Relaxed structures: PdSb2

Films of PdSb2 with (111) faces were cut to different thicknesses. Each has the bulk's composition, and bare surfaces. The in-plane lattice was held at the bulk's, and all atoms relaxed.

The (111) surface of PdSb2 (Pa-3), 3.7 Å film, relaxed in PBEsol (VASP):
12
Lattice="9.1378 0 0 -4.5689 7.9136 0 0 0 15.7774" pbc="T T F"
Sb 2.284 1.319 7.01
Sb 6.853 1.319 7.01
Sb 0 5.276 7.01
Sb 4.569 5.276 7.01
Pd 0 2.638 7.889
Pd 4.569 2.638 7.889
Pd -2.284 6.595 7.889
Pd 2.284 6.595 7.889
Sb 0 0 8.767
Sb 4.569 0 8.767
Sb -2.284 3.957 8.767
Sb 2.284 3.957 8.767

The (111) surface of PdSb2 (Pa-3), 7.5 Å film, relaxed in PBEsol (VASP):
24
Lattice="9.1378 0 0 -4.5689 7.9136 0 0 0 19.5079" pbc="T T F"
Sb 0 5.276 6.292
Sb 4.098 0.19 7.158
Sb 6.924 3.454 7.158
Sb 2.684 4.269 7.158
Pd 0.358 2.861 7.668
Pd -2.27 6.173 7.668
Pd 1.912 6.793 7.668
Sb 0 0 8.248
Pd 4.569 2.638 8.161
Sb 5.984 0.802 9.476
Sb 2.272 2.33 9.476
Sb 5.451 4.781 9.476
Sb -0.882 3.133 10.032
Sb 2.297 5.583 10.032
Sb -1.415 7.111 10.032
Sb 0 0 11.26
Pd 0 5.276 11.347
Pd 2.657 1.12 11.84
Pd 6.839 1.741 11.84
Pd 4.211 5.053 11.84
Sb 1.885 3.644 12.35
Sb -2.355 4.459 12.35
Sb 0.471 7.724 12.35
Sb 4.569 2.638 13.216

The (111) surface of PdSb2 (Pa-3), 11.2 Å film, relaxed in PBEsol (VASP):
36
Lattice="9.1378 0 0 -4.5689 7.9136 0 0 0 23.2384" pbc="T T F"
Sb 0 5.276 6.56
Sb 4.152 0.255 6.831
Sb 6.841 3.468 6.831
Sb 2.714 4.191 6.831
Pd 0.058 2.771 7.865
Pd -2.198 6.478 7.865
Pd 2.141 6.578 7.865
Pd 4.569 2.638 8.032
Sb 0 0 8.107
Sb 5.816 0.665 9.305
Sb 2.237 2.544 9.305
Sb 5.654 4.705 9.305
Sb -1.131 3.32 10.191
Sb 2.259 5.274 10.191
Sb -1.128 7.233 10.191
Sb 0 0 10.991
Pd 2.284 1.319 11.619
Pd 6.853 1.319 11.619
Pd 0 5.276 11.619
Pd 4.569 5.276 11.619
Sb 4.569 2.638 12.248
Sb 1.128 3.319 13.047
Sb -2.259 5.277 13.047
Sb 1.131 7.232 13.047
Sb 2.332 0.094 13.933
Sb 7.891 1.973 13.933
Sb 3.484 5.847 13.933
Sb 4.569 2.638 15.131
Pd 0 0 15.207
Pd -2.141 3.973 15.373
Pd 2.198 4.073 15.373
Pd -0.058 7.781 15.373
Sb 0.417 2.383 16.408
Sb -2.714 6.361 16.408
Sb 2.296 7.083 16.408
Sb 0 5.276 16.679
